Computed properties of Mg2ScWO6 (C2/m)

Mg2ScWO6 was derived from Ca2ScWO6 (C2/m) by replacing Ca by Mg.

We optimised the atoms and lattice with plane-wave r2SCAN, keeping the symmetry. For comparison we relaxed it with the hybrid HSE06, PBEsol and the hybrid HSE12+SOC.

Computing times, on virtual CPUs of a shared AMD EPYC server
Method | k-points | One run
r2SCAN | 7×7×7 | 60 s on 1 CPU
PBEsol | 7×7×7 | 32 s on 1 CPU
r2SCAN+D3(BJ)-ATM | 7×7×7 | 39 s on 1 CPU
HSE12+SOC | 7×7×7 | 3 min on 16 CPUs
HSE06 | 7×7×7 | 78 s on 4 CPUs
One run is the wall time to compute the 10-atom cell from scratch, at fixed geometry with those k-points, plus any analysis of its bands, orbitals and charges, which differs between methods.

HSE06 tends to make a metal's bands too wide and its moments too large, so a GGA is often nearer to measurement. HSE12+SOC tends to make a metal's bands too wide and its moments too large, so a GGA is often nearer to measurement. HSE12 is a refit of the screened hybrid HSE06, with more exact exchange. The density of states is a broadened average over interpolated bands, and can be 20% or more from the value at the Fermi level itself.

The crystal is monoclinic, C2/m (No. 12), with a = 9.234 Å, b = 5.586 Å, c = 5.146 Å, β = 123.8°. Its sites are O 4i (0.270, 0, 0.433), 8j (0.416, 0.246, 0.175); Mg 4i (0.749, 0, 0.194); Sc 2a (0, 0, 0); W 2d (0, 1/2, 1/2).

Property | Method and value
Formation energy (eV/atom) | r2SCAN gives −2.789, HSE06 gives −2.604, PBEsol gives −2.631
Volume per atom (Å³) | r2SCAN gives 11.03, HSE06 gives 11.00, PBEsol gives 10.97, HSE12+SOC gives 10.93
Bulk modulus (GPa) | PBEsol gives 182
Density of states within 0.4 eV of E_F (states/eV per atom) | r2SCAN gives 0.40, HSE06 gives 0.21, PBEsol gives 0.42, HSE12+SOC gives 0.20
Shear modulus (GPa) | PBEsol gives 87
Debye temperature from elasticity (K) | PBEsol gives 588

It has no band gap in r2SCAN, and the states at the Fermi level are mainly W d. It has none in HSE12+SOC or HSE06 either.

At 0 K, r2SCAN finds no imaginary vibration at the zone centre, though the machine-learned potential SevenNet-l3i5 finds it unstable, with imaginary vibration at the zone centre (down to 83i cm⁻¹).